Relaxed structures: BaSb2Al2O7

In BaSb2Al2O7, a fraction x of the Al atoms was replaced by Ga. Every composition used one cell of 12 atoms with 2 of these sites, and the atoms and the lattice relaxed.

BaSb2Al2O7 (R32), relaxed in HSE06 (VASP):
{"group": "R32", "cell": {"a": 5.459, "c": 24.173}, "sites": [["Al", "6c", 0, 0, 0.429], ["Ba", "3a", 0, 0, 0], ["O", "3b", 0, 0, 0.5], ["O", "18f", 0.0006, 0.5928, 0.0696], ["Sb", "6c", 0, 0, 0.2206]]}

BaSb2Al2O7 (R32), relaxed in PBEsol (VASP):
{"group": "R32", "cell": {"a": 5.435, "c": 24.028}, "sites": [["Al", "6c", 0, 0, 0.4282], ["Ba", "3a", 0, 0, 0], ["O", "3b", 0, 0, 0.5], ["O", "18f", 0.0003, 0.5992, 0.9311], ["Sb", "6c", 0, 0, 0.2201]]}

BaSb2AlGaO7 (R3), relaxed in PBEsol (VASP):
{"group": "R3", "cell": {"a": 5.464, "c": 24.337}, "sites": [["Al", "3a", 0, 0, 0.4273], ["Ba", "3a", 0, 0, 0.0016], ["Ga", "3a", 0, 0, 0.5719], ["O", "3a", 0, 0, 0.4981], ["O", "9b", 0.0092, 0.6168, 0.9321], ["O", "9b", 0.0721, 0.7384, 0.4016], ["Sb", "3a", 0, 0, 0.221], ["Sb", "3a", 0, 0, 0.7789]]}

BaSb2AlGaO7 (R3), relaxed in r2SCAN (VASP):
{"group": "R3", "cell": {"a": 5.49, "c": 24.362}, "sites": [["Al", "3a", 0, 0, 0.4274], ["Ba", "3a", 0, 0, 0.0019], ["Ga", "3a", 0, 0, 0.5715], ["O", "3a", 0, 0, 0.4978], ["O", "9b", 0.0095, 0.6116, 0.9319], ["O", "9b", 0.0813, 0.7477, 0.4018], ["Sb", "3a", 0, 0, 0.2215], ["Sb", "3a", 0, 0, 0.7786]]}

BaSb2Ga2O7 (R32), relaxed in PBEsol (VASP):
{"group": "R32", "cell": {"a": 5.493, "c": 24.652}, "sites": [["Ba", "3a", 0, 0, 0], ["Ga", "6c", 0, 0, 0.4271], ["O", "3b", 0, 0, 0.5], ["O", "18f", 0.0094, 0.6131, 0.9326], ["Sb", "6c", 0, 0, 0.2219]]}

BaSb2Ga2O7 (R32), relaxed in r2SCAN (VASP):
{"group": "R32", "cell": {"a": 5.524, "c": 24.708}, "sites": [["Ba", "3a", 0, 0, 0], ["Ga", "6c", 0, 0, 0.4273], ["O", "3b", 0, 0, 0.5], ["O", "18f", 0.0098, 0.6068, 0.9325], ["Sb", "6c", 0, 0, 0.2225]]}
